Relaxed structures from a DFT study of interstitial P in Te (P3121)

They can include metastable forms and reference structures, such as a clean host or a free molecule. Learned potentials proposed many of the starting structures, and made any amorphous part.

A periodic cell (PTe54, charge +2, net moment 1 μB), relaxed in DD-RSH-CAM:
55
Lattice="-13.4167 0 0 -6.7084 -11.6192 0 -6.7084 3.8731 11.8911" pbc="T T T"
Te -9.477 -8.77 0.029
Te -5.282 -8.817 0.014
Te -16.285 -4.943 0.034
Te -11.764 -4.866 0.041
Te -7.333 -4.936 0.032
Te -5.026 -1.09 0.015
Te -0.655 -1.084 0.001
P -15.398 -9.571 0.451
Te -7.994 0.1 1.936
Te -16.888 -7.85 2.042
Te -7.736 -7.717 2.017
Te -14.51 -3.869 2.009
Te -5.54 -3.898 2.014
Te -10.006 -3.786 2.012
Te -12.333 -0.019 1.988
Te -3.255 -0.007 1.993
Te -11.916 -7.5 2.262
Te -5.009 1.037 3.933
Te -13.969 -6.676 3.979
Te -9.507 -6.71 4.009
Te -18.567 -6.646 4.047
Te -16.262 -2.869 3.962
Te -7.272 -2.871 3.972
Te -11.808 -2.806 3.965
Te -14.047 1.009 3.954
Te -9.713 1.06 4.058
Te -13.992 -8.784 5.909
Te -9.65 -1.118 5.938
Te -5.053 -1.008 5.946
Te -22.992 -8.89 5.959
Te -18.546 -8.826 5.959
Te -16.302 -4.972 5.958
Te -11.821 -4.905 5.99
Te -7.355 -4.877 6.022
Te -14.07 -1.083 5.968
Te -16.644 -7.881 7.871
Te -21.212 -7.819 7.893
Te -12.247 -7.743 7.927
Te -14.514 -3.878 7.936
Te -18.94 -3.791 7.904
Te -16.675 0.02 7.929
Te -12.278 -0.033 7.941
Te -10.085 -3.84 7.975
Te -7.818 -0.055 7.96
Te -20.71 -2.562 9.725
Te -23.066 -6.917 9.826
Te -18.333 -6.857 9.839
Te -14.028 -6.744 9.87
Te -16.234 -2.836 9.89
Te -11.851 -2.833 9.917
Te -18.496 1.036 9.875
Te -13.995 0.995 9.905
Te -9.584 0.991 9.946
Te -19.944 -4.701 11.753
Te -16.499 2.577 11.763

A periodic cell (PTe54, charge +1), relaxed in DD-RSH-CAM:
55
Lattice="-13.4167 0 0 -6.7084 -11.6192 0 -6.7084 3.8731 11.8911" pbc="T T T"
Te -11.762 -4.979 0.008
Te -14.168 -8.754 0.077
P -16.435 -8.976 1.333
Te -7.785 -7.793 1.932
Te -14.409 -3.731 1.949
Te -12.274 -0.094 1.943
Te -3.309 -0.022 1.937
Te -9.983 -3.919 1.98
Te -5.605 -3.862 1.957
Te -7.689 -0.22 1.967
Te -12.093 -7.702 2.176
Te -16.524 -6.773 2.401
Te -9.493 -6.783 3.915
Te -7.338 -2.851 3.916
Te -16.207 -2.79 3.896
Te -9.463 0.842 3.876
Te -13.991 0.979 3.903
Te -5.047 0.95 3.927
Te -11.723 -2.938 3.956
Te -18.792 -6.552 4.061
Te -13.661 -6.681 4.154
Te -22.984 -8.918 5.938
Te -18.509 -8.72 5.916
Te -7.407 -4.98 5.945
Te -16.282 -4.857 5.93
Te -18.49 -1.13 5.931
Te -14.013 -1.075 5.927
Te -9.528 -1.141 5.95
Te -13.969 -8.836 6.022
Te -11.673 -5.039 5.995
Te -21.166 -7.856 7.873
Te -16.768 -7.639 7.871
Te -19.014 -3.878 7.947
Te -14.487 -3.864 7.899
Te -16.7 -0.03 7.906
Te -12.213 -0.024 7.894
Te -7.706 -0.043 7.904
Te -12.224 -7.772 8.006
Te -9.909 -3.902 7.976
Te -22.93 -6.849 9.831
Te -14.119 -6.723 9.832
Te -20.762 -2.758 9.83
Te -16.234 -2.847 9.85
Te -13.978 0.991 9.832
Te -9.504 1.085 9.776
Te -18.544 -6.726 9.864
Te -11.704 -2.968 9.904
Te -18.448 0.968 9.875
Te -25.16 -5.217 11.718
Te -16.286 -4.959 11.849
Te -9.534 -0.873 11.845
Te -11.786 2.771 11.845
Te -7.389 2.799 11.842
Te -14.04 -1.089 11.856
Te -16.235 2.685 11.877

A periodic cell (PTe54, net moment 1 μB), relaxed in DD-RSH-CAM:
55
Lattice="-13.4167 0 0 -6.7084 -11.6192 0 -6.7084 3.8731 11.8911" pbc="T T T"
Te -13.909 -8.738 0.011
P -16.604 -9.086 1.417
Te -14.448 -3.783 1.932
Te -12.335 -0.17 1.94
Te -3.309 -0.015 1.938
Te -7.746 -7.766 1.967
Te -9.977 -3.885 1.987
Te -5.601 -3.829 1.973
Te -7.695 -0.155 1.953
Te -12.016 -7.722 2.056
Te -16.587 -6.869 2.407
Te -9.575 0.88 3.793
Te -9.476 -6.734 3.94
Te -16.208 -2.82 3.899
Te -7.342 -2.792 3.928
Te -14.012 0.953 3.91
Te -5.023 0.991 3.926
Te -11.739 -2.927 3.957
Te -13.609 -6.686 4.072
Te -18.801 -6.506 4.095
Te -18.557 -8.696 5.923
Te -16.244 -4.884 5.925
Te -18.477 -1.091 5.931
Te -14.008 -1.09 5.939
Te -22.942 -8.858 5.951
Te -13.984 -8.871 5.956
Te -11.686 -5.06 6.001
Te -7.412 -4.911 5.972
Te -9.555 -1.141 5.953
Te -21.157 -7.778 7.908
Te -16.746 -7.681 7.866
Te -18.925 -3.874 7.917
Te -14.44 -3.885 7.908
Te -16.681 -0.007 7.909
Te -12.193 -0.026 7.893
Te -7.741 0.008 7.867
Te -12.273 -7.808 7.954
Te -9.94 -3.909 8.022
Te -14.158 -6.805 9.806
Te -18.509 -6.652 9.85
Te -16.196 -2.849 9.842
Te -13.963 1.013 9.825
Te -9.548 1.049 9.779
Te -22.931 -6.783 9.855
Te -20.619 -2.824 9.882
Te -18.441 1 9.868
Te -11.738 -3.047 9.97
Te -25.323 -5.302 11.843
Te -9.579 -0.956 11.841
Te -7.453 2.706 11.826
Te -11.807 2.829 11.849
Te -16.233 -4.946 11.856
Te -18.435 -1.087 11.889
Te -14.03 -1.054 11.866
Te -16.216 2.738 11.865

A periodic cell (PTe54, charge -1), relaxed in DD-RSH-CAM:
55
Lattice="-13.4167 0 0 -6.7084 -11.6192 0 -6.7084 3.8731 11.8911" pbc="T T T"
Te -18.718 -9.295 0.041
P -16.638 -9.122 1.39
Te -14.48 -3.818 1.909
Te -7.734 -0.123 1.946
Te -3.309 -0.018 1.944
Te -7.698 -7.757 2.004
Te -11.909 -7.68 2.022
Te -9.963 -3.85 1.994
Te -5.607 -3.798 1.992
Te -12.373 -0.259 1.963
Te -16.62 -6.907 2.392
Te -9.72 0.969 3.638
Te -16.211 -2.857 3.9
Te -14.019 0.909 3.934
Te -5.004 1.021 3.927
Te -13.558 -6.675 4.043
Te -9.431 -6.692 3.978
Te -11.75 -2.917 3.956
Te -7.365 -2.748 3.951
Te -18.787 -6.462 4.122
Te -14.016 -8.915 5.93
Te -18.568 -8.676 5.921
Te -16.23 -4.918 5.927
Te -9.623 -1.188 5.944
Te -18.472 -1.066 5.929
Te -22.912 -8.827 5.973
Te -11.71 -5.112 6.008
Te -7.402 -4.876 5.992
Te -14.001 -1.129 5.959
Te -7.812 0.024 7.82
Te -12.319 -7.857 7.92
Te -21.15 -7.739 7.938
Te -16.748 -7.701 7.876
Te -14.404 -3.917 7.916
Te -18.871 -3.82 7.902
Te -16.669 0.012 7.91
Te -12.164 -0.045 7.891
Te -9.981 -3.922 8.044
Te -14.175 -6.87 9.795
Te -18.475 -6.61 9.847
Te -16.153 -2.857 9.847
Te -13.949 1.015 9.829
Te -9.596 1.025 9.773
Te -22.947 -6.742 9.852
Te -20.538 -2.74 9.864
Te -18.437 1.037 9.858
Te -11.759 -3.137 10.017
Te -9.636 -1.03 11.839
Te -7.493 2.619 11.825
Te -16.169 -4.947 11.866
Te -20.421 -4.745 11.868
Te -18.399 -1.046 11.883
Te -14.02 -1.038 11.881
Te -16.219 2.77 11.86
Te -11.818 2.855 11.859

A periodic cell (PTe54, charge +2, atomic moments summing to 0.6 μB), relaxed in r2SCAN+rVV10:
55
Lattice="-13.4167 0 0 -6.7084 -11.6192 0 -6.7084 3.8731 11.8911" pbc="T T T"
Te -9.485 -8.784 0.036
Te -5.298 -8.829 0.009
Te -16.289 -4.967 0.034
Te -7.348 -4.954 0.027
Te -11.76 -4.88 0.049
Te -5.034 -1.117 0.009
Te -0.66 -1.102 0.001
P -15.386 -9.52 0.503
Te -7.999 0.125 1.947
Te -7.719 -7.72 2.022
Te -14.491 -3.879 2.014
Te -5.53 -3.909 2.015
Te -9.981 -3.78 2.012
Te -12.314 -0.02 1.982
Te -3.253 -0.011 1.99
Te -16.884 -7.84 2.059
Te -11.896 -7.491 2.272
Te -14.047 1.019 3.947
Te -5.019 1.038 3.934
Te -13.98 -6.672 3.973
Te -9.503 -6.681 4.02
Te -16.269 -2.861 3.958
Te -7.276 -2.857 3.965
Te -11.808 -2.795 3.962
Te -18.601 -6.624 4.072
Te -9.75 1.101 4.08
Te -14.006 -8.807 5.907
Te -9.655 -1.105 5.933
Te -5.066 -1.035 5.943
Te -23.007 -8.913 5.954
Te -18.548 -8.85 5.965
Te -16.31 -4.986 5.956
Te -11.829 -4.909 5.994
Te -7.37 -4.871 6.032
Te -14.07 -1.1 5.961
Te -16.618 -7.887 7.878
Te -21.202 -7.818 7.88
Te -12.237 -7.757 7.913
Te -14.503 -3.878 7.936
Te -18.91 -3.806 7.916
Te -16.658 0.015 7.919
Te -12.255 -0.04 7.94
Te -10.074 -3.832 7.978
Te -7.802 -0.034 7.952
Te -20.708 -2.566 9.727
Te -23.059 -6.896 9.808
Te -18.347 -6.877 9.824
Te -14.029 -6.741 9.861
Te -16.246 -2.829 9.885
Te -11.858 -2.82 9.92
Te -18.51 1.033 9.864
Te -14.002 1 9.899
Te -9.588 0.995 9.947
Te -16.499 2.587 11.729
Te -19.937 -4.692 11.752

A periodic cell (PTe54, charge +2, atomic moments summing to 0.6 μB), relaxed in r2SCAN+rVV10:
55
Lattice="-13.4167 0 0 -6.7084 -11.6192 0 -6.7084 3.8731 11.8911" pbc="T T T"
Te -9.477 -8.782 0.037
Te -5.294 -8.828 0.012
Te -16.289 -4.96 0.027
Te -11.771 -4.88 0.041
Te -7.343 -4.95 0.032
Te -5.039 -1.103 0.018
Te -0.663 -1.097 0
P -15.389 -9.564 0.474
Te -16.88 -7.844 2.049
Te -7.712 -7.718 2.026
Te -14.494 -3.872 2.011
Te -5.53 -3.899 2.019
Te -9.989 -3.785 2.012
Te -12.319 -0.021 1.985
Te -3.248 -0.005 2
Te -7.975 0.091 1.951
Te -11.911 -7.5 2.264
Te -5.019 1.043 3.94
Te -13.978 -6.664 3.977
Te -9.503 -6.69 4.015
Te -16.268 -2.859 3.96
Te -7.278 -2.851 3.97
Te -11.812 -2.795 3.963
Te -14.047 1.022 3.95
Te -18.577 -6.625 4.055
Te -9.73 1.07 4.062
Te -14.009 -8.805 5.902
Te -9.663 -1.123 5.935
Te -18.479 -1.03 5.943
Te -22.999 -8.906 5.96
Te -18.549 -8.842 5.955
Te -16.312 -4.985 5.957
Te -11.829 -4.913 5.991
Te -7.364 -4.888 6.026
Te -14.076 -1.098 5.965
Te -16.628 -7.881 7.873
Te -21.194 -7.815 7.885
Te -12.236 -7.744 7.917
Te -14.5 -3.878 7.934
Te -18.92 -3.795 7.905
Te -16.664 0.018 7.923
Te -12.264 -0.033 7.943
Te -10.073 -3.84 7.977
Te -7.802 -0.039 7.951
Te -20.717 -2.553 9.719
Te -23.064 -6.896 9.823
Te -18.338 -6.859 9.835
Te -14.034 -6.735 9.863
Te -16.241 -2.829 9.886
Te -11.854 -2.823 9.917
Te -18.51 1.04 9.866
Te -14.005 1.006 9.905
Te -9.591 1.004 9.944
Te -19.949 -4.692 11.749
Te -16.501 2.568 11.759
